Crystal record: In2AlP2As (I4/mmm)

The starting structure is that of InP (Fm-3m), with 1/3 of the P replaced by As and 1/3 of the In replaced by Al in one ordered arrangement.

Method
Structure relaxed by PBEsol in the program VASP. Also run on that structure: the hybrid HSE06 (VASP). Relaxed separately: the machine-learned potential PET-OMAD-S and r2SCAN (VASP).

Computing times, on virtual CPUs of a shared Intel Xeon server
Method | k-points | One run
PBEsol (VASP) | 9×9×9 | 71 s on 1 CPU
r2SCAN (VASP) | 9×9×9 | 2.4 min on 1 CPU
HSE06 (VASP) | 8×8×8 | 10 min on 16 CPUs
N12-SX (VASP) | 8×8×8 | 9.8 min on 16 CPUs
PET-OMAD-S | n/a | under 1 s on 1 CPU
One run is the wall time to compute the 6-atom cell from scratch, at fixed geometry with those k-points, plus any analysis of its bands, orbitals and charges, which differs between methods. HSE06 (VASP) takes its exact exchange from every second k-point along each axis. N12-SX (VASP) takes its exact exchange from every second k-point along each axis.

The formation energy's elemental references include orthorhombic P. HSE06 tends to make a metal's bands too wide and its moments too large, so a GGA is often nearer to measurement. The density of states is a broadened average over interpolated bands, and can be 20% or more from the value at the Fermi level itself.

Structure
The crystal is tetragonal (I4/mmm). Its primitive cell in extended XYZ format, in Å:
6
Lattice="0 -3.8051 0 -3.8051 0 0 1.9026 -1.9026 -8.1266" pbc="T T T"
Al 0 0 0
P 0 -3.805 -2.56
P -1.903 -1.903 -5.567
As -1.903 -1.903 0
In -1.903 -1.903 -2.782
In 0 -3.805 -5.345

Properties
Property | PBEsol | HSE06 | PET-OMAD-S | r2SCAN
Formation energy (eV/atom) | −0.094 | n/a | −0.089 | −0.142
Volume per atom (Å³) | 19.61 | n/a | 19.55 | 19.91
Bulk modulus (GPa) | 86 | n/a | 81 | 86
Density of states at E_F (states/eV per atom) | 0.48 | 0.34 | n/a | 0.44
Shear modulus (GPa) | 32 | n/a | 38 | 43
Debye temperature from elasticity (K) | 299 | n/a | 322 | 345
Highest phonon at Γ (cm⁻¹) | 236 | n/a | 240 | 240

It has no band gap in PBEsol, and the states at the Fermi level are mainly P p and As p. It has none in HSE06 or N12-SX either. The tight-binding model GFN1-xTB has no result, as it failed a test of convergence.

Stability
At 0 K, PBEsol finds no imaginary vibration at the zone centre.